Relaxed structures: MgSiO3

In MgSiO3, every Si atom was replaced by Ti, Ge or Sn. Each began in the structure of MgSiO3, and the atoms and the lattice relaxed within its symmetry.

MgSiO3 (Pnma), relaxed in PBEsol+D3(BJ) (VASP):
{"group": "Pnma", "cell": {"a": 4.919, "b": 6.874, "c": 4.759}, "sites": [["Mg", "4c", 0.0582, 0.25, 0.4847], ["O", "4c", 0.0346, 0.75, 0.1045], ["O", "8d", 0.2005, 0.5539, 0.6952], ["Si", "4a", 0, 0, 0]]}

MgSiO3 (Pnma), relaxed in r2SCAN0+SOC (our DFT code):
{"group": "Pnma", "cell": {"a": 4.901, "b": 6.847, "c": 4.739}, "sites": [["Mg", "4c", 0.0578, 0.25, 0.4847], ["O", "4c", 0.0335, 0.75, 0.1028], ["O", "8d", 0.2016, 0.553, 0.6967], ["Si", "4a", 0, 0, 0]]}

MgTiO3 (Pnma), unstable to distortion according to a learned potential, relaxed in r2SCAN+rVV10 (our DFT code):
{"group": "Pnma", "cell": {"a": 5.266, "b": 7.384, "c": 5.025}, "sites": [["Mg", "4c", 0.0597, 0.25, 0.4866], ["O", "4c", 0.0564, 0.75, 0.1266], ["O", "8d", 0.1888, 0.5668, 0.6836], ["Ti", "4a", 0, 0, 0]]}

MgTiO3 (Pnma), unstable to distortion according to a learned potential, relaxed in r2SCAN0+SOC (our DFT code):
{"group": "Pnma", "cell": {"a": 5.235, "b": 7.351, "c": 5.008}, "sites": [["Mg", "4c", 0.0577, 0.25, 0.4873], ["O", "4c", 0.056, 0.75, 0.1249], ["O", "8d", 0.1894, 0.5658, 0.6844], ["Ti", "4a", 0, 0, 0]]}

MgGeO3 (Pnma), relaxed in HSE06 (our DFT code):
{"group": "Pnma", "cell": {"a": 5.119, "b": 7.217, "c": 4.939}, "sites": [["Ge", "4a", 0, 0, 0], ["Mg", "4c", 0.0584, 0.25, 0.4848], ["O", "4c", 0.0519, 0.75, 0.1203], ["O", "8d", 0.1946, 0.5629, 0.6889]]}

MgGeO3 (Pnma), relaxed in SCAN+rVV10 (VASP):
{"group": "Pnma", "cell": {"a": 5.115, "b": 7.224, "c": 4.927}, "sites": [["Ge", "4a", 0, 0, 0], ["Mg", "4c", 0.0603, 0.25, 0.4839], ["O", "4c", 0.0538, 0.75, 0.1231], ["O", "8d", 0.1938, 0.5645, 0.6875]]}

MgGeO3 (Pnma), relaxed in r2SCAN+rVV10 (our DFT code):
{"group": "Pnma", "cell": {"a": 5.122, "b": 7.21, "c": 4.931}, "sites": [["Ge", "4a", 0, 0, 0], ["Mg", "4c", 0.0604, 0.25, 0.484], ["O", "4c", 0.0522, 0.75, 0.122], ["O", "8d", 0.1943, 0.5636, 0.6881]]}

MgGeO3 (Pnma), relaxed in r2SCAN0+SOC (our DFT code):
{"group": "Pnma", "cell": {"a": 5.09, "b": 7.16, "c": 4.901}, "sites": [["Ge", "4a", 0, 0, 0], ["Mg", "4c", 0.0596, 0.25, 0.4842], ["O", "4c", 0.0504, 0.75, 0.12], ["O", "8d", 0.195, 0.5626, 0.6892]]}

MgSnO3 (Pnma), unstable to distortion according to a learned potential, relaxed in HSE06 (our DFT code):
{"group": "Pnma", "cell": {"a": 5.384, "b": 7.718, "c": 5.254}, "sites": [["Mg", "4c", 0.0417, 0.25, 0.5007], ["O", "4c", 0.0837, 0.75, 0.1325], ["O", "8d", 0.1772, 0.5705, 0.6719], ["Sn", "4a", 0, 0, 0]]}

MgSnO3 (Pnma), unstable to distortion according to a learned potential, relaxed in r2SCAN+rVV10 (our DFT code):
{"group": "Pnma", "cell": {"a": 5.39, "b": 7.707, "c": 5.244}, "sites": [["Mg", "4c", 0.0445, 0.25, 0.4993], ["O", "4c", 0.0843, 0.75, 0.1348], ["O", "8d", 0.1773, 0.5714, 0.6717], ["Sn", "4a", 0, 0, 0]]}

MgSnO3 (Pnma), unstable to distortion according to a learned potential, relaxed in r2SCAN0+SOC (our DFT code):
{"group": "Pnma", "cell": {"a": 5.359, "b": 7.663, "c": 5.215}, "sites": [["Mg", "4c", 0.0433, 0.25, 0.4994], ["O", "4c", 0.0823, 0.75, 0.133], ["O", "8d", 0.1779, 0.5705, 0.6724], ["Sn", "4a", 0, 0, 0]]}

MgTiO3 (Pnma), held on the lattice of MgSiO3, relaxed in HSE06 (our DFT code):
{"group": "Pnma", "cell": {"a": 4.923, "b": 6.888, "c": 4.768}, "sites": [["Mg", "4c", 0.0733, 0.25, 0.4817], ["O", "4c", 0.0599, 0.75, 0.1403], ["O", "8d", 0.1825, 0.5714, 0.6768], ["Ti", "4a", 0, 0, 0]]}

MgTiO3 (Pnma), held on the lattice of MgSiO3, relaxed in PBEsol (our DFT code):
{"group": "Pnma", "cell": {"a": 4.943, "b": 6.916, "c": 4.79}, "sites": [["Mg", "4c", 0.0751, 0.25, 0.4812], ["O", "4c", 0.0584, 0.75, 0.1407], ["O", "8d", 0.1821, 0.5717, 0.6765], ["Ti", "4a", 0, 0, 0]]}

MgTiO3 (Pnma), held on the lattice of MgSiO3, relaxed in r2SCAN+rVV10 (our DFT code):
{"group": "Pnma", "cell": {"a": 4.926, "b": 6.887, "c": 4.765}, "sites": [["Mg", "4c", 0.0759, 0.25, 0.4807], ["O", "4c", 0.0602, 0.75, 0.143], ["O", "8d", 0.1815, 0.5724, 0.6755], ["Ti", "4a", 0, 0, 0]]}

MgTiO3 (Pnma), held on the lattice of MgSiO3, relaxed in r2SCAN0+SOC (our DFT code):
{"group": "Pnma", "cell": {"a": 4.901, "b": 6.847, "c": 4.739}, "sites": [["Mg", "4c", 0.0744, 0.25, 0.4811], ["O", "4c", 0.0606, 0.75, 0.1419], ["O", "8d", 0.1821, 0.5719, 0.6762], ["Ti", "4a", 0, 0, 0]]}
